Crystal record: TiVIr2O8 (Immm)

TiVIr2O8 was derived from RuIrO4 (Cmmm) by replacing 50% of the Ru by V in an ordered pattern, then replacing Ru by Ti.

We optimised the atoms and lattice with plane-wave r2SCAN in our DFT code, keeping the symmetry. For comparison we relaxed it with PBEsol (our DFT code) and the machine-learned potential SevenNet-0.

Computing times, on virtual CPUs of a shared AMD EPYC server
Method | k-points | One run
r2SCAN (our DFT code) | 7×7×7 | 2.2 min on 1 CPU
PBEsol (our DFT code) | 7×7×7 | 88 s on 1 CPU
TM (VASP) | 7×7×7 | not given
SCAN (VASP) | 7×7×7 | not given
SevenNet-0 | n/a | under 1 s on 1 CPU
One run is the wall time to compute the 12-atom cell from scratch, at fixed geometry with those k-points, plus any analysis of its bands, orbitals and charges, which differs between methods.

r2SCAN tends to overstate a metal's moments. r2SCAN often misses the gap of magnetic compounds like this one. The density of states is a broadened average over interpolated bands, and can be 20% or more from the value at the Fermi level itself. The spins were started parallel, and another order may lie lower.

The crystal is orthorhombic, Immm (No. 71), with a = 6.094 Å, b = 6.398 Å, c = 6.411 Å. Its sites are O 8n (0.247, 0.192, 0), 4j (0, 1/2, 0.196), 4i (0, 0, 0.301); V 2a (0, 0, 0); Ti 2b (1/2, 0, 0); Ir 4f (0.250, 0, 1/2).

Property | Method and value
Formation energy (eV/atom) | r2SCAN gives −1.912, PBEsol gives −1.787
Spin moment per atom (μB) | r2SCAN gives 0.04, PBEsol gives 0.04
Volume per atom (Å³) | r2SCAN gives 10.41, PBEsol gives 10.30, SevenNet-0 gives 10.83
Bulk modulus (GPa) | PBEsol gives 270, SevenNet-0 gives 227
Density of states within 0.4 eV of E_F (states/eV per atom) | r2SCAN gives 0.40, PBEsol gives 0.42

It has no band gap in r2SCAN, and the states at the Fermi level are mainly Ir d, O p and V d. The hybrid HSE06 in our DFT code has no result, as its electronic state failed the program's own checks. The hybrid HSE06 in the program VASP has no result, as it failed a test of convergence.

At 0 K, r2SCAN finds no imaginary vibration at the zone centre, though PBEsol finds it unstable, with imaginary vibration at the zone centre (down to 144i cm⁻¹).